Relaxed structures: NiAgSn6

In NiAgSn6, every Ni atom was replaced by Co, Cu, Pd or Pt. Each began in the structure of NiAgSn6, and the atoms and the lattice relaxed within its symmetry.

NiAgSn6 (R-3), relaxed in HSE06:
{"group": "R-3", "cell": {"a": 6.45, "c": 16.096}, "sites": [["Ag", "3b", 0, 0, 0.5], ["Ni", "3a", 0, 0, 0], ["Sn", "18f", 0.0332, 0.6261, 0.4136]]}

CuAgSn6 (R-3), relaxed in r2SCAN:
{"group": "R-3", "cell": {"a": 6.604, "c": 15.641}, "sites": [["Ag", "3b", 0, 0, 0.5], ["Cu", "3a", 0, 0, 0], ["Sn", "18f", 0.0204, 0.7342, 0.7469]]}

CuAgSn6 (R-3), relaxed in HSE06:
{"group": "R-3", "cell": {"a": 6.665, "c": 15.365}, "sites": [["Ag", "3b", 0, 0, 0.5], ["Cu", "3a", 0, 0, 0], ["Sn", "18f", 0.0174, 0.7338, 0.7473]]}

PdAgSn6 (R-3), relaxed in PBEsol:
{"group": "R-3", "cell": {"a": 6.575, "c": 15.609}, "sites": [["Ag", "3b", 0, 0, 0.5], ["Pd", "3a", 0, 0, 0], ["Sn", "18f", 0.0154, 0.7315, 0.7489]]}

PdAgSn6 (R-3), relaxed in HSE06:
{"group": "R-3", "cell": {"a": 6.687, "c": 15.454}, "sites": [["Ag", "3b", 0, 0, 0.5], ["Pd", "3a", 0, 0, 0], ["Sn", "18f", 0.0216, 0.7376, 0.749]]}

PtAgSn6 (R-3), relaxed in HSE06:
{"group": "R-3", "cell": {"a": 6.661, "c": 15.681}, "sites": [["Ag", "3b", 0, 0, 0.5], ["Pt", "3a", 0, 0, 0], ["Sn", "18f", 0.0247, 0.7378, 0.7498]]}

PdAgSn6 (R-3), held on the lattice of NiAgSn6, relaxed in r2SCAN:
{"group": "R-3", "cell": {"a": 6.446, "c": 16.125}, "sites": [["Ag", "3b", 0, 0, 0.5], ["Pd", "3a", 0, 0, 0], ["Sn", "18f", 0.017, 0.2842, 0.7493]]}

PdAgSn6 (R-3), held on the lattice of NiAgSn6, relaxed in PBEsol:
{"group": "R-3", "cell": {"a": 6.382, "c": 16.008}, "sites": [["Ag", "3b", 0, 0, 0.5], ["Pd", "3a", 0, 0, 0], ["Sn", "18f", 0.0141, 0.2846, 0.7493]]}

PdAgSn6 (R-3), held on the lattice of NiAgSn6, relaxed in HSE06:
{"group": "R-3", "cell": {"a": 6.45, "c": 16.097}, "sites": [["Ag", "3b", 0, 0, 0.5], ["Pd", "3a", 0, 0, 0], ["Sn", "18f", 0.0188, 0.7342, 0.7494]]}
